Relaxed structures: Hg4SSe2Te

In Hg4SSe2Te, every Hg atom was replaced by Mg or Pb. Each began in the structure of Hg4SSe2Te, and the atoms and the lattice relaxed within its symmetry.

Hg4SSe2Te (I-42m), relaxed in TM (VASP):
{"group": "I-42m", "cell": {"a": 6.197, "c": 12.364}, "sites": [["Hg", "8i", 0.2337, 0.2337, 0.6259], ["S", "2b", 0, 0, 0.5], ["Se", "4d", 0, 0.5, 0.25], ["Te", "2a", 0, 0, 0]]}

Hg4SSe2Te (I-42m), relaxed in HSE12s (VASP):
{"group": "I-42m", "cell": {"a": 6.199, "c": 12.395}, "sites": [["Hg", "8i", 0.2341, 0.2341, 0.6259], ["S", "2b", 0, 0, 0.5], ["Se", "4d", 0, 0.5, 0.25], ["Te", "2a", 0, 0, 0]]}

Pb4SSe2Te (I-42m), unstable to distortion according to a learned potential, relaxed in TM (VASP):
{"group": "I-42m", "cell": {"a": 6.689, "c": 14.297}, "sites": [["Pb", "8i", 0.2298, 0.2298, 0.6276], ["S", "2b", 0, 0, 0.5], ["Se", "4d", 0, 0.5, 0.25], ["Te", "2a", 0, 0, 0]]}

Pb4SSe2Te (I-42m), unstable to distortion according to a learned potential, relaxed in HSE12s (VASP):
{"group": "I-42m", "cell": {"a": 6.869, "c": 13.784}, "sites": [["Pb", "8i", 0.2312, 0.2312, 0.6277], ["S", "2b", 0, 0, 0.5], ["Se", "4d", 0, 0.5, 0.25], ["Te", "2a", 0, 0, 0]]}

Pb4SSe2Te (I-42m), held on the lattice of Hg4SSe2Te, relaxed in r2SCAN (VASP):
{"group": "I-42m", "cell": {"a": 6.228, "c": 12.425}, "sites": [["Pb", "8i", 0.2283, 0.2283, 0.6289], ["S", "2b", 0, 0, 0.5], ["Se", "4d", 0, 0.5, 0.25], ["Te", "2a", 0, 0, 0]]}

Pb4SSe2Te (I-42m), held on the lattice of Hg4SSe2Te, relaxed in PBEsol (GPAW):
{"group": "I-42m", "cell": {"a": 6.18, "c": 12.323}, "sites": [["Pb", "8i", 0.2282, 0.2282, 0.6288], ["S", "2b", 0, 0, 0.5], ["Se", "4d", 0, 0.5, 0.25], ["Te", "2a", 0, 0, 0]]}
